Relaxed structures: Pb3Se2Te

Biaxial strain was applied to Pb3Se2Te in the (0001) plane. Positive strain is tensile. Indices refer to the conventional cell of the ordered crystal (P-3m1). On the cubic axes of the simpler crystal in which Se and Te aren't told apart, (0001) is of the type {111}. The atoms and the rest of the lattice relaxed, so that the only stress is the imposed one.

Pb3Se2Te (P-3m1), relaxed in PW91 (VASP):
{"group": "P-3m1", "cell": {"a": 4.471, "c": 10.964}, "sites": [["Pb", "1b", 0, 0, 0.5], ["Pb", "2d", "1/3", "2/3", 0.181], ["Se", "2d", "1/3", "2/3", 0.66], ["Te", "1a", 0, 0, 0]]}

Pb3Se2Te (P-3m1), -1.5% biaxial strain in the (0001) plane, relaxed in PBEsol (Quantum ESPRESSO):
{"group": "P-3m1", "cell": {"a": 4.324, "c": 10.937}, "sites": [["Pb", "1b", 0, 0, 0.5], ["Pb", "2d", "1/3", "2/3", 0.1806], ["Se", "2d", "1/3", "2/3", 0.6601], ["Te", "1a", 0, 0, 0]]}

Pb3Se2Te (P-3m1), -1.5% biaxial strain in the (0001) plane, relaxed in PW91 (VASP):
{"group": "P-3m1", "cell": {"a": 4.404, "c": 11.135}, "sites": [["Pb", "1b", 0, 0, 0.5], ["Pb", "2d", "1/3", "2/3", 0.1807], ["Se", "2d", "1/3", "2/3", 0.6601], ["Te", "1a", 0, 0, 0]]}

Pb3Se2Te (P-3m1), -1.5% biaxial strain in the (0001) plane, relaxed in r2SCAN (VASP):
{"group": "P-3m1", "cell": {"a": 4.375, "c": 11.051}, "sites": [["Pb", "1b", 0, 0, 0.5], ["Pb", "2d", "1/3", "2/3", 0.1808], ["Se", "2d", "1/3", "2/3", 0.6599], ["Te", "1a", 0, 0, 0]]}

Pb3Se2Te (P-3m1), -0.75% biaxial strain in the (0001) plane, relaxed in PBEsol (Quantum ESPRESSO):
{"group": "P-3m1", "cell": {"a": 4.357, "c": 10.849}, "sites": [["Pb", "1b", 0, 0, 0.5], ["Pb", "2d", "1/3", "2/3", 0.1807], ["Se", "2d", "1/3", "2/3", 0.66], ["Te", "1a", 0, 0, 0]]}

Pb3Se2Te (P-3m1), -0.75% biaxial strain in the (0001) plane, relaxed in PW91 (VASP):
{"group": "P-3m1", "cell": {"a": 4.438, "c": 11.05}, "sites": [["Pb", "1b", 0, 0, 0.5], ["Pb", "2d", "1/3", "2/3", 0.1808], ["Se", "2d", "1/3", "2/3", 0.66], ["Te", "1a", 0, 0, 0]]}

Pb3Se2Te (P-3m1), -0.75% biaxial strain in the (0001) plane, relaxed in r2SCAN (VASP):
{"group": "P-3m1", "cell": {"a": 4.409, "c": 10.965}, "sites": [["Pb", "1b", 0, 0, 0.5], ["Pb", "2d", "1/3", "2/3", 0.1809], ["Se", "2d", "1/3", "2/3", 0.6599], ["Te", "1a", 0, 0, 0]]}

Pb3Se2Te (P-3m1), +0.75% biaxial strain in the (0001) plane, relaxed in PBEsol (Quantum ESPRESSO):
{"group": "P-3m1", "cell": {"a": 4.423, "c": 10.673}, "sites": [["Pb", "1b", 0, 0, 0.5], ["Pb", "2d", "1/3", "2/3", 0.1811], ["Se", "2d", "1/3", "2/3", 0.6599], ["Te", "1a", 0, 0, 0]]}

Pb3Se2Te (P-3m1), +0.75% biaxial strain in the (0001) plane, relaxed in PW91 (VASP):
{"group": "P-3m1", "cell": {"a": 4.505, "c": 10.879}, "sites": [["Pb", "1b", 0, 0, 0.5], ["Pb", "2d", "1/3", "2/3", 0.1811], ["Se", "2d", "1/3", "2/3", 0.6599], ["Te", "1a", 0, 0, 0]]}

Pb3Se2Te (P-3m1), +0.75% biaxial strain in the (0001) plane, relaxed in r2SCAN (VASP):
{"group": "P-3m1", "cell": {"a": 4.475, "c": 10.793}, "sites": [["Pb", "1b", 0, 0, 0.5], ["Pb", "2d", "1/3", "2/3", 0.1813], ["Se", "2d", "1/3", "2/3", 0.6597], ["Te", "1a", 0, 0, 0]]}

Pb3Se2Te (P-3m1), +1.5% biaxial strain in the (0001) plane, relaxed in PBEsol (Quantum ESPRESSO):
{"group": "P-3m1", "cell": {"a": 4.456, "c": 10.583}, "sites": [["Pb", "1b", 0, 0, 0.5], ["Pb", "2d", "1/3", "2/3", 0.1813], ["Se", "2d", "1/3", "2/3", 0.6598], ["Te", "1a", 0, 0, 0]]}

Pb3Se2Te (P-3m1), +1.5% biaxial strain in the (0001) plane, relaxed in PW91 (VASP):
{"group": "P-3m1", "cell": {"a": 4.538, "c": 10.793}, "sites": [["Pb", "1b", 0, 0, 0.5], ["Pb", "2d", "1/3", "2/3", 0.1813], ["Se", "2d", "1/3", "2/3", 0.6599], ["Te", "1a", 0, 0, 0]]}

Pb3Se2Te (P-3m1), +1.5% biaxial strain in the (0001) plane, relaxed in r2SCAN (VASP):
{"group": "P-3m1", "cell": {"a": 4.508, "c": 10.707}, "sites": [["Pb", "1b", 0, 0, 0.5], ["Pb", "2d", "1/3", "2/3", 0.1815], ["Se", "2d", "1/3", "2/3", 0.6597], ["Te", "1a", 0, 0, 0]]}

Pb3Se2Te (P-3m1), +1.5% biaxial strain in the (0001) plane, other dimensions held, relaxed in PBEsol (Quantum ESPRESSO):
{"group": "P-3m1", "cell": {"a": 4.456, "c": 10.761}, "sites": [["Pb", "1b", 0, 0, 0.5], ["Pb", "2d", "1/3", "2/3", 0.181], ["Se", "2d", "1/3", "2/3", 0.66], ["Te", "1a", 0, 0, 0]]}

Pb3Se2Te (P-3m1), +1.5% biaxial strain in the (0001) plane, other dimensions held, relaxed in PW91 (VASP):
{"group": "P-3m1", "cell": {"a": 4.538, "c": 10.964}, "sites": [["Pb", "1b", 0, 0, 0.5], ["Pb", "2d", "1/3", "2/3", 0.181], ["Se", "2d", "1/3", "2/3", 0.66], ["Te", "1a", 0, 0, 0]]}

Pb3Se2Te (P-3m1), +1.5% biaxial strain in the (0001) plane, other dimensions held, relaxed in r2SCAN (VASP):
{"group": "P-3m1", "cell": {"a": 4.508, "c": 10.879}, "sites": [["Pb", "1b", 0, 0, 0.5], ["Pb", "2d", "1/3", "2/3", 0.1811], ["Se", "2d", "1/3", "2/3", 0.6598], ["Te", "1a", 0, 0, 0]]}
